Ba3CoMnO6 (R-3c)

The starting structure is that of Sr3Co2O6 (R-3c), with the Co on one of its sites replaced by Mn, and Sr replaced by Ba.

Method
VASP relaxed the atoms and the lattice in PBE+U, with PBE PAW potentials (O, Mn_pv, Co, Ba_sv_GW), a 520 eV cutoff, Gaussian smearing of 0.05 eV, U = 3.9 eV on Mn d, U = 3.32 eV on Co d and 3×3×3 k-points along the computed cell's own vectors. r2SCAN was run once at that geometry, with no U, from the same starting spins. The spins are collinear and spin–orbit coupling is left out, so no moment has an orbital part. An atom's moment is the part within a sphere round it, so the atoms' moments needn't add up to the cell's. In a test, such moments on V to Ni lay typically 0.2 to 0.4 μB from measured ordered moments. In a test, a search of spin orders like the one below ended with antiparallel spins for three in four known antiferromagnets, and with parallel ones for seven in eight ferromagnets.

Computing times, on virtual CPUs of a shared Intel Xeon server
Method | k-points | Work | Runs | Total CPU time
PBE+U (VASP) | 3×3×3 | 1 cell of 22 atoms, relaxed | 18 | 5.2 h
r2SCAN (VASP) | 3×3×3 | 1 cell of 22 atoms, fixed geometry | 1 | 24 min
A total includes any relaxation, mostly from another method's geometry, and further runs for band edges, spin states, other properties or references, whose cells and meshes can differ.

A machine-learned potential finds that the relaxed structure, once disturbed, distorts and gains about 26 meV per atom or more. In a metal, r2SCAN tends to overstate moments. The PBE+U formation energy is against the pure elements, each relaxed by the same method but with no U on Mn or Co. It includes the fitted corrections of Wang et al. (2021) that the Materials Project uses: −0.687 eV for each O, −1.668 eV for each Mn and −1.638 eV for each Co. In a test on known compounds, such values lay typically 0.05 eV per atom from measured enthalpies, and over 0.18 in one case of ten. It doesn't show whether the crystal is stable against other compounds.

Results
Property | Method and value
Net spin moment of the 22-atom cell | PBE+U gives 8.00 μB, r2SCAN gives 7.99 μB
Formation energy | PBE+U gives −2.404 eV/atom
Volume | PBE+U gives 14.89 Å³ per atom

In PBE+U the state given has parallel spins, and no gap or one of under 0.1 eV. Its spins started with sizes of 5 μB on Mn and 0.6 μB on Co. The crystal was first relaxed from a start with parallel spins, and one other pattern of signs was then tried at that geometry. The first state is the one given. The other had antiparallel spins that cancel, and lay 34 meV per atom of Mn above it. An order that wasn't tried may lie lower. The same was done from high starting moments on Co, which ended 49 meV per atom higher, with up to 2.7 μB on Co. The relaxation kept the symmetry of the atoms and their starting spins. Any distortions of under 0.02 Å were then averaged out.

Structure
The crystal is trigonal, R-3c (No. 167, hexagonal axes), with a = 10.133 Å, c = 11.050 Å. These and the sites are of the conventional cell, and the computed one has 22 atoms.

Element | Site | Position | Spin moment in PBE+U (μB) | Spin moment in r2SCAN (μB)
O | 36f | 0.1589, 0.1409, 0.1129 | −0.04 | 0.00
Mn | 6a | 0, 0, 1/4 | 4.19 | 3.96
Co | 6b | 0, 0, 0 | −0.08 | −0.14
Ba | 18e | 0, 0.6341, 1/4 | 0.00 | 0.00